CaMgAu2Sn (I-4m2)

CaMgAu2Sn was built from SrMgAu2Sn (I-4m2) by replacing Sr by Ca.

How was it computed?
r2SCAN: meta-GGA DFT (our DFT code), gave the structure
HSE06: hybrid DFT (our DFT code), relaxed for itself
PBEsol: plane-wave DFT (our DFT code), relaxed for itself
SevenNet-0: machine-learned potential, relaxed for itself

Computing times, on virtual CPUs of a shared Intel Xeon server
Method | k-points | One run
r2SCAN (our DFT code) | 9×9×9 | 2.1 min on 1 CPU
PBEsol (our DFT code) | 9×9×9 | 66 s on 1 CPU
TPSS (VASP) | 9×9×9 | not given
OFR2 (VASP) | 9×9×9 | not given
HISS (our DFT code) | 7×7×7 | 1.8 min on 4 CPUs
HSE06 (our DFT code) | 7×7×7 | 1.7 min on 4 CPUs
SevenNet-0 | n/a | under 1 s on 1 CPU
One run is the wall time to compute the 5-atom cell from scratch, at fixed geometry with those k-points, plus any analysis of its bands, orbitals and charges, which differs between methods.

HSE06 tends to make a metal's bands too wide and its moments too large, so a GGA is often nearer to measurement. The density of states is a broadened average over interpolated bands, and can be 20% or more from the value at the Fermi level itself.

What does the calculation predict?
Property | r2SCAN | HSE06 | PBEsol | SevenNet-0
Formation energy (eV/atom) | −0.611 | −0.564 | −0.590 | −0.622
Volume per atom (Å³) | 22.98 | 23.32 | 22.57 | 23.73
Bulk modulus (GPa) | n/a | 65 | 71 | 64
Density of states at E_F (states/eV per atom) | 0.51 | 0.48 | 0.54 | n/a
Shear modulus (GPa) | n/a | n/a | 13 | 10
Highest phonon at Γ (cm⁻¹) | 244 | 237 | 250 | 206

It has no band gap in r2SCAN. It has none in HISS or HSE06 either.

What is known of its stability?
At 0 K, r2SCAN finds no imaginary vibration at the zone centre.

Where are the atoms?
data_CaMgAu2Sn
_symmetry_space_group_name_H-M 'I-4m2'
_symmetry_Int_Tables_number 119
_cell_length_a 4.332
_cell_length_b 4.332
_cell_length_c 12.242
_cell_angle_alpha 90
_cell_angle_beta 90
_cell_angle_gamma 90
loop_
_atom_site_label
_atom_site_fract_x
_atom_site_fract_y
_atom_site_fract_z
Mg1 0 0.5 0.25
Ca1 0 0 0
Sn1 0.5 0 0.25
Au1 0 0 0.3904